Relaxed structures from a DFT study of S on N's site in Si3N4 (P31c)

They can include metastable forms and reference structures, such as a clean host or a free molecule. Learned potentials proposed many of the starting structures, and made any amorphous part.

A periodic cell (N47SSi36, charge -2, atomic moments summing to 0.5 μB), relaxed in r2SCAN:
84
Lattice="3.8763 -6.7139 5.6197 -7.7525 0 5.6197 -3.8763 -6.7139 -5.6197" pbc="T T T"
N -3.854 -6.727 -3.974
N -6.332 -6.655 -2.614
N -2.575 -4.61 -2.587
N -2.636 -8.819 -2.482
N -1.368 -11.157 -1.359
N -5.272 -9.085 -1.393
N -8.799 -6.437 -1.267
N -1.004 -6.385 -1.266
N -5.564 -4.373 -1.259
N -1.141 -2.625 -1.285
N -3.887 -6.67 -1.206
Si -5.499 -6.118 -1.178
Si -2.558 -5.599 -1.161
Si -3.598 -8.456 -0.969
Si -6.216 -9.566 -0.023
Si -7.987 -7.258 0.018
Si -0.237 -7.27 0.022
Si -5.218 -3.252 -0.004
Si -2.294 -2.882 -0.01
S -3.507 -10.391 0.072
Si -1.413 -10.025 0.09
N -6.348 -6.712 0.213
N -2.661 -4.563 0.213
Si -2.535 -7.899 1.389
N -1.018 -6.932 1.527
N -5.014 -4.058 1.536
N -1.673 -2.296 1.499
N -1.081 -10.853 1.614
N -5.67 -9.005 1.564
Si -5.503 -7.274 1.633
N -8.784 -7.016 1.556
Si -3.552 -5.021 1.637
Si -1.618 -0.56 1.638
Si 0.363 -11.748 1.662
Si -10.309 -7.859 1.711
N -3.886 -6.697 1.655
N -7.729 -4.465 2.482
N 0.02 -4.412 2.603
N -3.885 -11.188 2.654
Si -4.103 -12.871 2.837
Si -2.29 -10.518 2.812
Si -5.236 -10.129 2.825
Si -7.969 -6.151 2.821
Si -0.222 -6.119 2.818
Si -6.16 -3.816 2.808
Si -9.08 -3.437 2.802
Si -1.37 -3.37 2.832
N -2.692 -8.831 2.935
Si 1.626 -3.793 2.908
N -6.48 -11.327 3.014
N -6.325 -6.666 3.024
N 1.425 -6.683 3.023
N -2.617 -4.586 3.013
N -6.529 -2.129 3.023
N -5.049 -9.288 4.346
N -1.042 -6.422 4.337
Si -3.548 -8.393 4.388
N -3.873 -6.696 4.448
Si -5.505 -6.131 4.449
Si 2.304 -6.129 4.426
Si -2.558 -5.577 4.437
N -5.576 -4.391 4.353
Si -6.44 -12.303 4.451
Si -7.416 -1.718 4.471
N -7.774 -8.958 5.339
N 0.013 -8.93 5.305
N -3.933 -2.226 5.338
Si -6.195 -9.594 5.621
Si -0.2 -7.234 5.61
Si -5.249 -3.277 5.652
N -6.5 -11.298 5.848
N -2.623 -8.798 5.808
N -6.324 -6.741 5.827
N 1.455 -6.727 5.811
N -2.71 -4.556 5.816
N -6.533 -2.137 5.885
N -1.017 -7 7.149
N -5.555 -9.021 7.155
Si -2.555 -7.821 7.248
N -5.049 -4.087 7.171
Si -5.51 -7.283 7.256
N -3.875 -6.703 7.265
Si -3.57 -4.992 7.266
N -3.841 -6.75 10.08

A periodic cell (N47SSi36, atomic moments summing to 0.5 μB), relaxed in r2SCAN:
84
Lattice="3.8763 -6.7139 5.6197 -7.7525 0 5.6197 -3.8763 -6.7139 -5.6197" pbc="T T T"
N -3.868 -6.742 -3.97
N -2.633 -8.836 -2.594
N -6.325 -6.665 -2.606
N -2.597 -4.627 -2.583
N -1.5 -11.189 -1.36
N -5.254 -9.195 -1.418
Si -3.717 -8.397 -1.34
N -8.774 -6.39 -1.268
N -1.013 -6.401 -1.26
N -5.555 -4.391 -1.253
N -1.16 -2.63 -1.292
N -3.884 -6.708 -1.173
Si -5.522 -6.12 -1.165
Si -2.544 -5.611 -1.15
Si -1.201 -10.169 -0.004
Si -6.248 -9.577 -0.034
Si -7.982 -7.251 0.003
Si -5.228 -3.258 0.012
Si -2.316 -2.895 -0.026
Si -0.268 -7.25 0.059
N -6.337 -6.735 0.215
N -2.679 -4.58 0.213
S -3.182 -9.559 0.286
N -5.645 -9.03 1.532
N -8.788 -7.008 1.532
N -5.034 -4.085 1.536
N -1.691 -2.316 1.489
N -1.108 -10.866 1.59
Si -10.301 -7.847 1.621
Si -5.516 -7.296 1.643
N -0.967 -6.912 1.611
Si -3.579 -5.023 1.634
Si -1.635 -0.579 1.632
Si 0.353 -11.767 1.672
Si -2.485 -7.759 1.653
N -3.893 -6.716 1.658
N -7.744 -4.483 2.486
N -3.868 -11.162 2.563
N 0.016 -4.425 2.6
Si -4.093 -12.854 2.821
Si -2.279 -10.514 2.841
Si -5.246 -10.144 2.815
Si -7.974 -6.167 2.82
Si -6.177 -3.831 2.809
Si 1.614 -3.821 2.832
Si -9.092 -3.452 2.803
Si -1.405 -3.439 2.771
Si -0.176 -6.114 2.888
N -6.498 -11.325 3.016
N -6.336 -6.698 3.029
N 1.441 -6.708 3.038
N -2.639 -4.623 3.009
N -6.534 -2.144 3.031
N -2.614 -8.816 3.056
N -5.051 -9.309 4.34
N -5.579 -4.413 4.344
Si -6.434 -12.31 4.443
N -1.021 -6.381 4.383
Si 2.296 -6.184 4.434
Si -2.566 -5.59 4.449
Si -3.554 -8.404 4.455
N -3.88 -6.709 4.465
Si -5.518 -6.149 4.457
Si -7.432 -1.731 4.452
N -0.005 -8.938 5.308
N -3.937 -2.222 5.306
N -7.791 -8.941 5.353
Si -6.186 -9.582 5.625
Si -0.213 -7.25 5.636
Si -5.25 -3.288 5.618
N -6.582 -11.281 5.824
N -6.338 -6.758 5.837
N 1.435 -6.72 5.827
N -2.689 -4.558 5.816
N -6.534 -2.149 5.848
N -2.636 -8.822 5.852
N -5.039 -4.098 7.145
N -5.563 -9.034 7.155
N -1.021 -7.008 7.168
Si -2.555 -7.83 7.273
Si -5.508 -7.296 7.259
N -3.875 -6.711 7.27
Si -3.563 -5.009 7.254
N -3.839 -6.753 10.086

A periodic cell (N47SSi36, charge -5), relaxed in r2SCAN:
84
Lattice="3.8763 -6.7139 5.6197 -7.7525 0 5.6197 -3.8763 -6.7139 -5.6197" pbc="T T T"
N -3.834 -6.733 -4.013
N -2.701 -8.874 -2.654
N -6.319 -6.631 -2.63
N -2.58 -4.588 -2.605
N -5.224 -8.97 -1.456
N -1.475 -11.134 -1.364
N -8.781 -6.458 -1.266
N -0.995 -6.356 -1.284
N -5.542 -4.364 -1.264
N -1.131 -2.624 -1.287
N -3.843 -6.643 -1.224
Si -5.447 -6.122 -1.192
Si -2.557 -5.579 -1.167
Si -3.433 -8.509 -0.869
S -3.843 -10.684 0.025
Si -5.918 -9.671 0.007
Si -7.921 -7.31 0.003
Si -0.262 -7.283 0.012
Si -5.223 -3.245 -0.013
Si -2.296 -2.864 -0.007
Si -1.622 -9.797 0.114
N -6.314 -6.689 0.211
N -2.65 -4.54 0.214
Si -2.675 -8.116 1.393
N -8.758 -7.015 1.528
N -1.093 -6.989 1.482
N -4.998 -4.026 1.535
N -1.665 -2.289 1.485
Si 0.326 -11.742 1.644
N -1.122 -10.892 1.575
Si -5.475 -7.261 1.637
Si -1.6 -0.559 1.636
N -5.688 -8.983 1.651
Si -10.293 -7.874 1.653
N -3.903 -6.641 1.74
Si -3.536 -5.011 1.658
N -7.721 -4.453 2.473
N -0.007 -4.467 2.498
N -3.876 -11.144 2.745
Si -4.078 -12.83 2.845
Si -2.275 -10.438 2.782
Si -7.967 -6.15 2.803
Si -0.284 -6.166 2.757
Si -6.146 -3.809 2.801
Si -9.079 -3.433 2.797
Si -1.314 -3.338 2.848
Si -5.237 -10.107 2.877
Si 1.585 -3.812 2.86
N -6.476 -11.335 3.025
N -6.334 -6.651 3.03
N 1.388 -6.709 3.019
N -2.601 -4.553 3.029
N -6.521 -2.124 3.025
N -2.665 -8.791 3.124
N -1.077 -6.471 4.303
N -5.557 -4.379 4.337
N -5.064 -9.288 4.408
Si 2.272 -6.09 4.415
Si -2.571 -5.582 4.429
Si -6.426 -12.313 4.462
Si -3.569 -8.39 4.481
N -3.896 -6.696 4.496
Si -5.514 -6.12 4.453
Si -7.405 -1.705 4.458
N 0.006 -8.912 5.31
N -7.757 -8.949 5.361
N -3.788 -2.266 5.359
Si -6.227 -9.599 5.647
Si -0.201 -7.207 5.599
Si -5.14 -3.267 5.627
N 1.467 -6.755 5.797
N -6.339 -6.716 5.835
N -2.767 -4.601 5.813
N -6.445 -2.111 5.8
N -6.484 -11.31 5.854
N -2.634 -8.805 5.882
N -5.049 -4.106 7.148
N -5.548 -9.015 7.166
N -1.009 -6.974 7.154
Si -2.543 -7.803 7.276
Si -5.528 -7.276 7.259
N -3.884 -6.71 7.295
Si -3.579 -4.995 7.268
N -3.855 -6.738 10.069

A periodic cell (N47SSi36, charge -4, atomic moments summing to 0.4 μB), relaxed in r2SCAN:
84
Lattice="3.8763 -6.7139 5.6197 -7.7525 0 5.6197 -3.8763 -6.7139 -5.6197" pbc="T T T"
N -3.844 -6.73 -4.003
N -2.677 -8.844 -2.57
N -6.329 -6.634 -2.629
N -2.576 -4.59 -2.602
N -5.266 -8.978 -1.456
N -1.444 -11.12 -1.328
N -8.791 -6.467 -1.266
N -0.998 -6.368 -1.281
N -1.129 -2.624 -1.284
N -3.872 -6.629 -1.245
Si -5.478 -6.12 -1.188
Si -2.556 -5.582 -1.171
N -5.563 -4.369 -1.242
Si -3.537 -8.452 -0.926
S -3.759 -10.572 0.003
Si -6.003 -9.642 0.002
Si -7.942 -7.303 0.012
Si -0.236 -7.277 0.005
Si -5.218 -3.248 0.003
Si -2.294 -2.873 -0.012
Si -1.53 -9.875 0.148
N -6.328 -6.696 0.215
N -2.65 -4.551 0.211
Si -2.613 -8.067 1.326
N -8.765 -7.02 1.542
N -1.064 -6.971 1.48
N -4.998 -4.043 1.545
N -1.669 -2.288 1.483
N -1.118 -10.886 1.61
N -5.674 -8.989 1.631
Si -5.478 -7.265 1.634
Si -3.533 -5.024 1.647
Si -1.61 -0.558 1.636
Si 0.337 -11.743 1.652
Si -10.299 -7.865 1.681
N -3.884 -6.673 1.688
N -7.721 -4.457 2.478
N -0.001 -4.439 2.532
N -3.89 -11.173 2.706
Si -4.095 -12.856 2.841
Si -2.289 -10.496 2.823
Si -7.962 -6.15 2.808
Si -0.269 -6.147 2.769
Si -6.148 -3.81 2.81
Si -9.074 -3.431 2.802
Si -1.344 -3.345 2.835
Si -5.235 -10.116 2.865
Si 1.594 -3.8 2.897
N -6.478 -11.335 3.03
N -2.694 -8.829 3.022
N 1.403 -6.682 3.02
N -6.322 -6.648 3.025
N -2.606 -4.568 3.028
N -6.523 -2.122 3.024
N -1.065 -6.457 4.31
N -5.559 -4.382 4.35
N -5.052 -9.291 4.39
Si -3.555 -8.396 4.429
Si 2.279 -6.092 4.429
Si -2.566 -5.588 4.433
Si -6.429 -12.311 4.467
N -3.887 -6.702 4.472
Si -5.506 -6.122 4.452
Si -7.407 -1.704 4.465
N -7.749 -8.953 5.346
N 0.011 -8.925 5.304
N -3.822 -2.263 5.365
Si -6.208 -9.598 5.641
Si -0.202 -7.223 5.599
Si -5.17 -3.271 5.646
N -2.625 -8.801 5.845
N -6.325 -6.721 5.835
N 1.457 -6.745 5.803
N -2.747 -4.595 5.817
N -6.469 -2.119 5.835
N -6.482 -11.307 5.86
N -1.015 -6.986 7.147
N -5.549 -9.015 7.166
N -5.048 -4.096 7.173
Si -2.55 -7.81 7.259
Si -5.518 -7.277 7.263
N -3.88 -6.705 7.286
Si -3.574 -4.992 7.276
N -3.855 -6.735 10.073

A periodic cell (N47SSi36, charge +1), relaxed in r2SCAN:
84
Lattice="3.8763 -6.7139 5.6197 -7.7525 0 5.6197 -3.8763 -6.7139 -5.6197" pbc="T T T"
S -3.875 -6.715 -3.97
N -2.587 -8.929 -2.536
N -6.437 -6.724 -2.538
N -2.6 -4.491 -2.537
N -5.023 -9.336 -1.304
N -1.03 -6.398 -1.303
N -5.571 -4.409 -1.304
N -1.679 -11.151 -1.248
Si -3.558 -8.419 -1.176
N -3.875 -6.714 -1.188
N -8.816 -6.398 -1.248
Si -5.51 -6.137 -1.177
Si -2.557 -5.587 -1.177
N -1.13 -2.594 -1.248
Si -1.361 -9.947 -0.039
Si -6.157 -9.609 -0.014
Si -7.931 -7.276 -0.04
Si -0.227 -7.243 -0.014
Si -5.24 -3.291 -0.014
Si -2.333 -2.921 -0.04
N -2.642 -8.813 0.21
N -6.308 -6.732 0.21
N -2.674 -4.598 0.21
N -1.168 -10.684 1.536
N -5.561 -9.025 1.517
N -8.666 -7.073 1.536
N -1.03 -7.019 1.517
N -5.033 -4.098 1.517
N -1.791 -2.386 1.536
Si -2.561 -7.83 1.638
Si -5.498 -7.295 1.638
N -3.875 -6.714 1.642
Si -3.566 -5.018 1.638
Si 0.368 -11.388 1.676
Si -10.042 -8.05 1.677
Si -1.949 -0.705 1.676
N -3.884 -11.176 2.489
N -7.734 -4.475 2.49
N -0.006 -4.491 2.489
Si -4.177 -12.843 2.827
Si -2.327 -10.505 2.812
Si -5.229 -10.135 2.802
Si -7.932 -6.159 2.812
Si -0.234 -6.177 2.802
Si 1.583 -3.912 2.827
Si -6.16 -3.83 2.803
Si -1.366 -3.479 2.812
Si -9.031 -3.388 2.827
N -6.492 -11.313 3.035
N -2.67 -8.831 3.03
N -6.31 -6.7 3.031
N 1.418 -6.682 3.036
N -2.645 -4.613 3.031
N -6.549 -2.148 3.036
N -5.03 -9.297 4.317
N -1.061 -6.423 4.317
N -5.534 -4.422 4.318
Si -6.456 -12.277 4.481
Si -3.554 -8.401 4.451
N -3.875 -6.715 4.476
Si 2.233 -6.168 4.481
Si -5.495 -6.148 4.45
Si -2.575 -5.594 4.451
Si -7.401 -1.697 4.481
N -0.022 -8.969 5.269
N -7.754 -8.923 5.269
N -3.848 -2.25 5.269
Si -6.163 -9.526 5.589
Si -0.295 -7.29 5.588
Si -5.165 -3.326 5.59
N -6.515 -11.208 5.833
N -2.632 -8.836 5.836
N 1.337 -6.755 5.834
N -6.333 -6.729 5.836
N -2.658 -4.578 5.837
N -6.446 -2.18 5.834
N -5.559 -9.006 7.153
N -1.047 -7.027 7.153
N -5.017 -4.11 7.153
Si -2.576 -7.851 7.268
Si -5.508 -7.271 7.267
N -3.875 -6.714 7.28
Si -3.539 -5.021 7.267
N -3.875 -6.715 10.093

A periodic cell (N47SSi36, charge -1), relaxed in r2SCAN:
84
Lattice="3.8763 -6.7139 5.6197 -7.7525 0 5.6197 -3.8763 -6.7139 -5.6197" pbc="T T T"
S -3.769 -6.778 -3.962
N -6.404 -6.7 -2.565
N -2.63 -4.493 -2.561
N -2.764 -8.846 -2.407
N -1.639 -11.107 -1.313
N -5.095 -9.318 -1.257
N -8.8 -6.404 -1.259
N -1.028 -6.371 -1.294
N -5.579 -4.394 -1.305
N -1.149 -2.585 -1.275
Si -5.528 -6.117 -1.175
Si -2.57 -5.573 -1.189
Si -3.65 -8.381 -1.085
N -3.908 -6.666 -1.108
Si -1.399 -9.943 -0.06
Si -6.2 -9.633 0.02
Si -7.957 -7.287 -0.008
Si -0.231 -7.24 -0.019
Si -5.219 -3.29 -0.018
Si -2.311 -2.9 -0.026
N -6.322 -6.737 0.203
N -2.665 -4.579 0.205
N -2.678 -8.809 0.265
N -1.182 -10.697 1.517
N -5.568 -9.019 1.533
N -8.677 -7.026 1.545
N -1.022 -6.992 1.519
N -5.02 -4.092 1.523
N -1.792 -2.353 1.544
Si 0.334 -11.477 1.644
Si -5.505 -7.284 1.64
Si -3.544 -5.005 1.64
Si -2.549 -7.813 1.664
N -3.872 -6.702 1.667
Si -1.835 -0.645 1.65
Si -9.74 -8.392 1.779
N -3.89 -11.175 2.496
N -7.736 -4.457 2.5
N 0.053 -4.441 2.485
Si 1.714 -3.76 2.703
Si -4.15 -12.859 2.817
Si -2.326 -10.502 2.8
Si -5.248 -10.143 2.803
Si -7.939 -6.142 2.807
Si -0.189 -6.123 2.785
Si -6.148 -3.837 2.832
Si -9.066 -3.39 2.811
Si -1.31 -3.438 2.822
N -6.504 -11.331 3.003
N -2.664 -8.826 3.045
N -6.304 -6.673 3.027
N 1.426 -6.712 3.025
N -2.598 -4.609 3.017
N -6.509 -2.159 3.042
N -5.043 -9.301 4.32
N -1.023 -6.416 4.304
N -5.52 -4.419 4.331
Si 2.249 -6.12 4.433
Si -2.539 -5.595 4.435
Si -6.453 -12.283 4.466
Si -3.559 -8.408 4.461
N -3.856 -6.713 4.476
Si -5.483 -6.128 4.458
Si -7.408 -1.693 4.465
N -0.007 -8.959 5.271
N -7.789 -8.919 5.268
N -3.89 -2.285 5.357
Si -6.194 -9.522 5.592
Si -0.244 -7.272 5.577
Si -5.238 -3.365 5.727
N -6.53 -11.207 5.813
N -2.622 -8.864 5.83
N -6.323 -6.795 5.798
N 1.378 -6.719 5.812
N -2.59 -4.618 5.843
N -6.51 -2.183 5.81
N -5.091 -4.579 7.001
N -5.57 -9.006 7.14
N -1.019 -7.043 7.14
Si -3.516 -5.135 7.219
Si -2.525 -7.906 7.268
Si -5.484 -7.257 7.251
N -3.815 -6.817 7.276
N -3.875 -6.704 10.053

A periodic cell (N47SSi36, atomic moments summing to 0.5 μB), relaxed in r2SCAN:
84
Lattice="3.8763 -6.7139 5.6197 -7.7525 0 5.6197 -3.8763 -6.7139 -5.6197" pbc="T T T"
S -3.779 -6.8 -3.968
N -6.4 -6.714 -2.563
N -2.61 -4.508 -2.557
N -2.605 -8.947 -2.493
N -5.04 -9.338 -1.289
N -8.792 -6.386 -1.27
N -1.015 -6.389 -1.305
N -5.566 -4.41 -1.3
N -1.167 -2.576 -1.274
N -1.684 -11.163 -1.237
Si -3.567 -8.429 -1.162
N -3.865 -6.717 -1.169
Si -5.494 -6.138 -1.187
Si -2.55 -5.59 -1.187
Si -1.366 -9.961 -0.031
Si -6.178 -9.608 -0.005
Si -7.923 -7.241 -0.033
Si -0.221 -7.246 -0.019
Si -5.238 -3.295 -0.008
Si -2.33 -2.918 -0.033
N -2.651 -8.827 0.23
N -6.288 -6.728 0.198
N -2.67 -4.6 0.204
N -1.16 -10.711 1.538
N -5.565 -9.021 1.523
N -1.026 -7.026 1.517
N -8.679 -6.921 1.497
N -5.024 -4.092 1.53
N -1.798 -2.388 1.542
Si -2.558 -7.834 1.643
Si -5.498 -7.287 1.638
N -3.869 -6.716 1.648
Si -3.558 -5.019 1.637
Si 0.357 -11.479 1.658
Si -9.782 -8.238 1.683
Si -1.857 -0.691 1.664
N -3.881 -11.176 2.484
N -0.008 -4.498 2.509
N -7.718 -4.434 2.524
Si -4.146 -12.853 2.81
Si -2.317 -10.513 2.81
Si -5.236 -10.142 2.797
Si -0.228 -6.184 2.804
Si -7.926 -6.117 2.803
Si 1.589 -3.915 2.836
Si -6.136 -3.811 2.838
Si -1.362 -3.474 2.818
Si -9.058 -3.39 2.819
N -6.499 -11.318 3.021
N -2.665 -8.835 3.035
N -6.301 -6.672 3.027
N 1.419 -6.703 3.032
N -2.637 -4.622 3.03
N -6.524 -2.131 3.036
N -5.036 -9.306 4.316
N -1.05 -6.43 4.324
N -5.503 -4.402 4.346
Si -6.446 -12.286 4.467
Si -3.559 -8.409 4.452
N -3.871 -6.72 4.473
Si 2.241 -6.173 4.472
Si -5.487 -6.123 4.455
Si -2.567 -5.599 4.452
Si -7.423 -1.696 4.461
N -0.023 -8.973 5.274
N -7.764 -8.929 5.271
N -3.856 -2.232 5.288
Si -6.176 -9.541 5.588
Si -0.27 -7.292 5.592
Si -5.197 -3.292 5.672
N -6.529 -11.219 5.818
N -2.636 -8.85 5.835
N 1.365 -6.766 5.832
N -6.327 -6.74 5.824
N -2.653 -4.586 5.84
N -6.519 -2.193 5.806
N -5.564 -9.011 7.141
N -1.038 -7.028 7.143
N -5.068 -4.271 7.142
Si -2.559 -7.864 7.262
Si -5.503 -7.276 7.258
N -3.86 -6.748 7.267
Si -3.546 -5.057 7.259
N -3.873 -6.709 10.062

A periodic cell (N47SSi36, atomic moments summing to 0.5 μB), relaxed in r2SCAN:
84
Lattice="3.8763 -6.7139 5.6197 -7.7525 0 5.6197 -3.8763 -6.7139 -5.6197" pbc="T T T"
N -3.863 -6.726 -3.991
N -2.647 -8.827 -2.632
N -6.328 -6.66 -2.62
N -2.604 -4.598 -2.608
N -5.137 -9.264 -1.386
Si -3.69 -8.342 -1.366
N -1.608 -11.139 -1.335
N -8.775 -6.376 -1.295
N -1.043 -6.411 -1.279
N -5.577 -4.372 -1.272
N -1.169 -2.599 -1.305
N -3.901 -6.658 -1.222
Si -5.532 -6.093 -1.183
Si -2.56 -5.572 -1.174
Si -6.217 -9.61 -0.058
Si -1.192 -10.116 -0.02
Si -0.219 -7.252 -0.001
Si -7.981 -7.25 -0.027
Si -5.247 -3.227 -0.016
Si -2.325 -2.861 -0.04
N -6.349 -6.714 0.19
N -2.693 -4.545 0.189
S -2.889 -8.999 0.401
N -5.621 -9.021 1.5
N -8.788 -6.998 1.504
N -0.947 -6.979 1.539
N -5.06 -4.034 1.51
N -1.69 -2.293 1.48
N -1.118 -10.84 1.562
Si -10.299 -7.833 1.592
Si -5.537 -7.28 1.615
N -3.948 -6.634 1.623
Si -3.614 -4.951 1.609
Si -1.626 -0.564 1.62
Si 0.342 -11.75 1.651
Si -2.491 -7.448 2.152
N -3.872 -11.157 2.489
N -7.754 -4.47 2.487
N 0.01 -4.431 2.499
Si -1.389 -3.431 2.747
Si -4.093 -12.843 2.793
Si -2.297 -10.51 2.814
Si -5.242 -10.139 2.778
Si -7.988 -6.158 2.8
Si -0.163 -6.117 2.816
Si -6.19 -3.804 2.792
Si 1.596 -3.809 2.788
Si -9.095 -3.428 2.791
N -6.504 -11.313 2.984
N -6.357 -6.702 3.016
N 1.456 -6.683 3.006
N -2.675 -4.542 2.984
N -6.543 -2.122 3.029
N -2.64 -8.845 3.148
N -5.055 -9.346 4.33
Si -2.554 -5.65 4.331
N -5.575 -4.399 4.313
Si -6.436 -12.296 4.413
N -0.939 -6.317 4.368
Si 2.277 -6.152 4.423
Si -5.522 -6.131 4.43
Si -7.441 -1.701 4.44
Si -3.599 -8.433 4.516
N -3.914 -6.734 4.479
N -7.745 -8.937 5.291
N -0.017 -8.91 5.285
N -3.904 -2.22 5.272
Si -6.177 -9.596 5.609
Si -0.2 -7.22 5.62
Si -5.231 -3.275 5.588
N -6.589 -11.28 5.805
N -6.33 -6.729 5.82
N 1.449 -6.716 5.818
N -2.685 -4.59 5.752
N -6.516 -2.126 5.816
N -2.66 -8.821 5.882
N -5.559 -9.021 7.131
N -1.017 -7.002 7.149
N -5.028 -4.083 7.122
Si -5.494 -7.282 7.235
Si -3.549 -5.005 7.201
Si -2.549 -7.814 7.274
N -3.868 -6.703 7.256
N -3.854 -6.719 10.065

A periodic cell (N47SSi36, charge -1), relaxed in r2SCAN:
84
Lattice="3.8763 -6.7139 5.6197 -7.7525 0 5.6197 -3.8763 -6.7139 -5.6197" pbc="T T T"
N -3.733 -6.684 -4.11
N -2.548 -8.821 -2.656
N -6.329 -6.598 -2.58
N -2.563 -4.601 -2.617
Si -4.034 -8.2 -1.908
N -1.58 -11.171 -1.321
N -8.744 -6.373 -1.289
N -1 -6.403 -1.281
N -5.598 -4.332 -1.259
N -1.135 -2.622 -1.3
N -3.904 -6.619 -1.178
Si -5.522 -6.041 -1.16
Si -2.545 -5.603 -1.195
Si -2.328 -2.9 -0.059
Si -1.185 -10.108 -0.025
Si -6.18 -9.629 -0.02
Si -7.923 -7.247 -0.034
Si -0.198 -7.246 0.002
Si -5.219 -3.227 -0.001
S -2.905 -9.011 0.211
N -6.302 -6.702 0.219
N -2.68 -4.591 0.171
N -5.609 -9.019 1.527
N -8.696 -7.005 1.502
N -0.987 -6.993 1.547
N -5.005 -4.064 1.521
N -1.79 -2.435 1.478
Si 0.387 -11.737 1.625
N -1.077 -10.816 1.563
Si -10.209 -7.825 1.568
Si -5.499 -7.292 1.632
Si -3.56 -5.011 1.605
N -3.882 -6.697 1.672
Si -2.519 -7.743 1.782
Si -1.42 -0.77 1.913
N -3.859 -11.13 2.48
N -7.705 -4.476 2.487
N 0.046 -4.475 2.502
Si -4.065 -12.824 2.787
Si -2.27 -10.507 2.797
Si -5.225 -10.132 2.796
Si -7.936 -6.162 2.806
Si -0.163 -6.151 2.841
Si -6.141 -3.814 2.801
Si 1.614 -3.797 2.816
Si -1.391 -3.523 2.752
Si -9.053 -3.441 2.794
N -6.483 -11.305 3.013
N -6.3 -6.697 3.036
N 1.454 -6.727 3.048
N -2.614 -4.706 2.993
N -6.508 -2.134 3.023
N -2.595 -8.813 3.105
N -5.012 -9.312 4.328
N -5.524 -4.404 4.327
N -1.242 -2.747 4.293
Si -6.411 -12.302 4.434
N -0.969 -6.388 4.374
Si -7.411 -1.707 4.439
Si -3.539 -8.414 4.49
N -3.85 -6.723 4.478
Si 2.289 -6.194 4.498
Si -5.473 -6.135 4.452
Si -2.522 -5.613 4.462
N -7.714 -8.931 5.308
N -0.005 -8.931 5.252
N -3.859 -2.227 5.289
Si -6.137 -9.576 5.609
Si -5.192 -3.278 5.603
Si -0.118 -7.245 5.653
N -6.527 -11.25 5.797
N -6.301 -6.729 5.843
N -2.679 -4.591 5.832
N -6.466 -2.127 5.796
N -2.633 -8.82 5.879
N 1.526 -6.796 5.9
N -5.518 -9.024 7.139
N -5.014 -4.094 7.138
N -0.995 -7 7.154
Si -2.523 -7.814 7.276
Si -5.477 -7.29 7.274
N -3.852 -6.709 7.273
Si -3.555 -5.011 7.262
N -3.823 -6.73 10.038

A periodic cell (N47SSi36, charge -1), relaxed in r2SCAN:
84
Lattice="3.8763 -6.7139 5.6197 -7.7525 0 5.6197 -3.8763 -6.7139 -5.6197" pbc="T T T"
N -3.849 -6.726 -3.988
N -2.643 -8.832 -2.641
N -6.318 -6.663 -2.619
N -2.611 -4.597 -2.612
N -1.605 -11.146 -1.351
N -5.137 -9.258 -1.395
Si -3.683 -8.355 -1.363
N -8.764 -6.376 -1.29
N -1.05 -6.413 -1.266
N -5.573 -4.362 -1.287
N -1.169 -2.6 -1.314
N -3.902 -6.659 -1.229
Si -5.528 -6.088 -1.184
Si -2.567 -5.572 -1.175
Si -6.215 -9.652 -0.078
Si -1.229 -10.109 -0.034
Si -7.968 -7.256 -0.025
Si -0.248 -7.269 0.031
Si -5.251 -3.214 -0.028
Si -2.325 -2.848 -0.044
N -6.342 -6.707 0.194
N -2.705 -4.531 0.176
S -2.887 -8.976 0.4
N -5.624 -9.03 1.489
N -8.78 -7.007 1.506
N -5.087 -4.032 1.49
N -1.668 -2.289 1.468
Si 0.338 -11.748 1.642
N -1.122 -10.836 1.552
Si -10.291 -7.839 1.588
Si -5.519 -7.284 1.615
N -0.939 -7.004 1.581
N -3.94 -6.617 1.633
Si -3.63 -4.926 1.604
Si -1.605 -0.569 1.627
Si -2.466 -7.281 2.375
N -3.867 -11.162 2.484
N -7.765 -4.48 2.485
N 0.002 -4.429 2.474
Si -1.4 -3.425 2.744
Si -4.083 -12.846 2.798
Si -2.303 -10.482 2.8
Si -5.246 -10.15 2.764
Si -7.99 -6.17 2.809
Si -0.147 -6.112 2.843
Si -6.199 -3.812 2.785
Si 1.591 -3.817 2.772
Si -9.1 -3.432 2.785
N -6.5 -11.332 2.962
N -6.364 -6.715 3.016
N 1.476 -6.682 3.006
N -2.738 -4.443 2.982
N -6.546 -2.131 3.023
N -2.671 -8.831 3.151
Si -2.528 -5.769 4.175
N -5.073 -9.378 4.328
N -5.6 -4.406 4.31
Si -6.429 -12.299 4.404
Si 2.29 -6.153 4.422
Si -5.549 -6.14 4.445
Si -7.436 -1.706 4.436
Si -3.635 -8.445 4.529
N -3.978 -6.761 4.548
N -0.813 -6.193 4.455
N -7.757 -8.948 5.285
N -0.017 -8.891 5.286
N -3.897 -2.224 5.267
Si -6.195 -9.607 5.604
Si -0.169 -7.191 5.644
Si -5.221 -3.284 5.577
N -2.699 -4.624 5.701
N -6.581 -11.292 5.803
N -6.363 -6.73 5.836
N 1.49 -6.728 5.828
N -6.508 -2.128 5.809
N -2.667 -8.823 5.88
N -5.568 -9.027 7.124
N -5.026 -4.096 7.109
Si -5.494 -7.283 7.229
N -1.003 -7.02 7.17
Si -3.536 -5.022 7.157
Si -2.546 -7.817 7.271
N -3.866 -6.715 7.266
N -3.841 -6.725 10.066
